Relaxed structures: InAlP2

In InAlP2, every In atom was replaced by B, Sc or Y. Each began in the structure of InAlP2, and the atoms and the lattice relaxed within its symmetry.

YAlP2 (P3m1), held on the lattice of InAlP2, relaxed in PBE (VASP):
{"group": "P3m1", "cell": {"a": 4.038, "c": 6.653}, "sites": [["Al", "1a", 0, 0, 0.4995], ["P", "1a", 0, 0, 0.8451], ["P", "1c", "2/3", "1/3", 0.4093], ["Y", "1c", "2/3", "1/3", 0.0061]]}
